Relaxed structures: SnGeSi

One point defect at a time was put into SnGeSi: Ge vacancy (next to 1 Ge and 3 Sn); Ge vacancy (next to 3 Ge and 1 Si); Si-on-Sn antisite (next to 1 Ge and 3 Si). The perfect cell has 36 atoms. Its lattice was held, and the atoms relaxed.

SnGeSi (P3m1), relaxed in PBE (VASP):
{"group": "P3m1", "cell": {"a": 4.224, "c": 20.642}, "sites": [["Ge", "1a", 0, 0, 0.7384], ["Ge", "1a", 0, 0, 0.8588], ["Ge", "1b", "1/3", "2/3", 0.5503], ["Ge", "1c", "2/3", "1/3", 0.7018], ["Si", "1a", 0, 0, 0.2616], ["Si", "1a", 0, 0, 0.3753], ["Si", "1c", "2/3", "1/3", 0.0902], ["Si", "1c", "2/3", "1/3", 0.5841], ["Sn", "1b", "1/3", "2/3", 0.0457], ["Sn", "1b", "1/3", "2/3", 0.42], ["Sn", "1b", "1/3", "2/3", 0.9069], ["Sn", "1c", "2/3", "1/3", 0.217]]}

A neutral Ge vacancy (next to 1 Ge and 3 Sn) in SnGeSi (P3m1), 36-atom cell, relaxed in PBE (VASP):
{"group": "P31m", "cell": {"a": 7.316, "c": 20.642}, "sites": [["Ge", "1a", 0, 0, 0.2498], ["Ge", "2b", "1/3", "2/3", 0.1377], ["Ge", "2b", "1/3", "2/3", 0.2589], ["Ge", "3c", 0, 0.3305, 0.2937], ["Ge", "3c", 0, 0.6662, 0.4469], ["Si", "1a", 0, 0, 0.6252], ["Si", "1a", 0, 0, 0.7399], ["Si", "2b", "1/3", "2/3", 0.6247], ["Si", "2b", "1/3", "2/3", 0.7393], ["Si", "3c", 0, 0.3297, 0.413], ["Si", "3c", 0, 0.3333, 0.9133], ["Sn", "3c", 0, 0.3345, 0.7855], ["Sn", "3c", 0, 0.6667, 0.5788], ["Sn", "3c", 0, 0.6687, 0.959], ["Sn", "3c", 0, 0.7259, 0.1009]]}

A neutral Ge vacancy (next to 3 Ge and 1 Si) in SnGeSi (P3m1), 36-atom cell, spin-polarized, relaxed in PBE (VASP):
{"group": "P31m", "cell": {"a": 7.316, "c": 20.642}, "sites": [["Ge", "2b", "1/3", "2/3", 0.2974], ["Ge", "3c", 0, 0.3285, 0.4442], ["Ge", "3c", 0, 0.6682, 0.1476], ["Ge", "3c", 0, 0.687, 0.2686], ["Si", "1a", 0, 0, 0.3984], ["Si", "1a", 0, 0, 0.911], ["Si", "2b", "1/3", "2/3", 0.4147], ["Si", "2b", "1/3", "2/3", 0.9109], ["Si", "3c", 0, 0.6655, 0.6225], ["Si", "3c", 0, 0.666, 0.7368], ["Sn", "1a", 0, 0, 0.7828], ["Sn", "2b", "1/3", "2/3", 0.7832], ["Sn", "3c", 0, 0.3302, 0.576], ["Sn", "3c", 0, 0.3312, 0.0969], ["Sn", "3c", 0, 0.3337, 0.9564]]}

A neutral Si-on-Sn antisite (next to 1 Ge and 3 Si) in SnGeSi (P3m1), 36-atom cell, relaxed in PBE (VASP):
{"group": "P31m", "cell": {"a": 7.316, "c": 20.642}, "sites": [["Ge", "1a", 0, 0, 0.4593], ["Ge", "2b", "1/3", "2/3", 0.4508], ["Ge", "3c", 0, 0.3336, 0.1423], ["Ge", "3c", 0, 0.3344, 0.2632], ["Ge", "3c", 0, 0.669, 0.3007], ["Si", "1a", 0, 0, 0.5811], ["Si", "3c", 0, 0.3113, 0.6208], ["Si", "3c", 0, 0.3294, 0.7353], ["Si", "3c", 0, 0.6652, 0.908], ["Si", "3c", 0, 0.6685, 0.4191], ["Sn", "1a", 0, 0, 0.0927], ["Sn", "1a", 0, 0, 0.9524], ["Sn", "2b", "1/3", "2/3", 0.0929], ["Sn", "2b", "1/3", "2/3", 0.5803], ["Sn", "2b", "1/3", "2/3", 0.9535], ["Sn", "3c", 0, 0.6645, 0.7805]]}
